Relaxed structures: TiNiGe

One point defect at a time was put into TiNiGe: Ni vacancy; Ti-on-Ge antisite; H interstitial. The perfect cell has 24 atoms. Its lattice was held, and the atoms relaxed.

A neutral Ti-on-Ge antisite in TiNiGe (Pnma), 24-atom cell, relaxed in PBEsol (Quantum ESPRESSO):
24
Lattice="-6.179 3.7009 0 6.179 3.7009 0 0 -3.7009 -7.0742" pbc="T T T"
Ni -2.21 0.931 -6.65
Ni 3.969 0.919 -6.65
Ge -4.559 0.921 -6.194
Ge 1.62 0.93 -6.194
Ti -0.146 -0.925 -5.77
Ti -0.154 2.776 -5.82
Ti -3.217 2.776 -4.839
Ti 2.937 2.776 -4.842
Ge -1.471 0.933 -4.413
Ge 4.708 0.917 -4.413
Ni 0.877 0.935 -3.937
Ni 0.877 4.616 -3.937
Ni -0.909 -0.925 -3.137
Ni -0.845 2.776 -3.12
Ti -4.807 2.776 -2.673
Ge 1.507 2.776 -2.669
Ti -2.906 0.914 -2.239
Ti 3.273 0.936 -2.239
Ti 0.142 1.013 -1.263
Ti 0.142 4.538 -1.263
Ge -1.659 2.776 -0.867
Ge 4.595 2.776 -0.886
Ni -3.993 2.776 -0.469
Ni 2.226 2.776 -0.407

A neutral H interstitial in TiNiGe (Pnma), 24-atom cell, spin-polarized, relaxed in PBEsol (Quantum ESPRESSO):
25
Lattice="-6.179 3.7009 0 6.179 3.7009 0 0 -3.7009 -7.0742" pbc="T T T"
Ni -2.221 0.925 -6.66
Ni 3.958 0.925 -6.652
Ge 1.588 0.925 -6.268
Ge -4.574 0.925 -6.211
Ti -0.154 -0.916 -5.774
Ti -0.154 2.767 -5.774
Ti -3.245 2.796 -4.847
Ti 2.934 2.756 -4.847
Ge -1.5 0.925 -4.408
Ge 4.773 0.925 -4.424
Ni 0.879 0.925 -3.971
H 2.585 0.925 -4.033
Ni 0.904 4.626 -3.962
Ni -0.866 -0.925 -3.129
Ni -0.866 2.776 -3.129
Ge -4.695 2.759 -2.652
Ge 1.484 2.792 -2.652
Ti -2.922 0.925 -2.221
Ti 3.252 0.925 -2.232
Ti 0.165 0.925 -1.31
Ti 0.137 4.626 -1.329
Ge -1.589 2.773 -0.867
Ge 4.59 2.779 -0.867
Ni -3.937 2.784 -0.42
Ni 2.242 2.768 -0.42
